Relaxed structures: Zr3Pd2In

One point defect at a time was put into Zr3Pd2In: Pd vacancy; Pd-on-In antisite. The perfect cell has 24 atoms. Its lattice was held, and the atoms relaxed.

A neutral Pd vacancy in Zr3Pd2In (P4/mmm), 24-atom cell, relaxed in r2SCAN:
{"group": "I4mm", "cell": {"a": 6.383, "c": 23.197}, "sites": [["In", "2a", 0, 0, 0.498], ["In", "2a", 0, 0, 0.9997], ["In", "4b", 0, 0.5, 0.4989], ["Pd", "2a", 0, 0, 0.1788], ["Pd", "2a", 0, 0, 0.6832], ["Pd", "2a", 0, 0, 0.8201], ["Pd", "4b", 0, 0.5, 0.1756], ["Pd", "4b", 0, 0.5, 0.3236], ["Zr", "8c", 0.2448, 0.2448, 0.2515], ["Zr", "8c", 0.2484, 0.2484, 0.5941], ["Zr", "8c", 0.2487, 0.2487, 0.9034]]}

A neutral Pd vacancy in Zr3Pd2In (P4/mmm), 24-atom cell, relaxed in PBEsol:
{"group": "I4mm", "cell": {"a": 6.253, "c": 23.374}, "sites": [["In", "2a", 0, 0, 0.4988], ["In", "2a", 0, 0, 0.9993], ["In", "4b", 0, 0.5, 0.4989], ["Pd", "2a", 0, 0, 0.1757], ["Pd", "2a", 0, 0, 0.6775], ["Pd", "2a", 0, 0, 0.8251], ["Pd", "4b", 0, 0.5, 0.1731], ["Pd", "4b", 0, 0.5, 0.3268], ["Zr", "8c", 0.246, 0.246, 0.2515], ["Zr", "8c", 0.2494, 0.2494, 0.5936], ["Zr", "8c", 0.2496, 0.2496, 0.4043]]}

A neutral Pd-on-In antisite in Zr3Pd2In (P4/mmm), 24-atom cell, relaxed in r2SCAN:
{"group": "I4/mmm", "cell": {"a": 6.383, "c": 23.197}, "sites": [["In", "2a", 0, 0, 0], ["In", "4c", 0, 0.5, 0], ["Pd", "2b", 0, 0, 0.5], ["Pd", "4e", 0, 0, 0.1736], ["Pd", "4e", 0, 0, 0.3256], ["Pd", "8g", 0, 0.5, 0.1749], ["Zr", "8f", 0.25, 0.25, 0.25], ["Zr", "16m", 0.2478, 0.2478, 0.4081]]}

A neutral Pd-on-In antisite in Zr3Pd2In (P4/mmm), 24-atom cell, relaxed in PBEsol:
{"group": "I4/mmm", "cell": {"a": 6.253, "c": 23.374}, "sites": [["In", "2a", 0, 0, 0], ["In", "4c", 0, 0.5, 0], ["Pd", "2b", 0, 0, 0.5], ["Pd", "4e", 0, 0, 0.1709], ["Pd", "4e", 0, 0, 0.3281], ["Pd", "8g", 0, 0.5, 0.1717], ["Zr", "8f", 0.25, 0.25, 0.25], ["Zr", "16m", 0.248, 0.248, 0.4088]]}
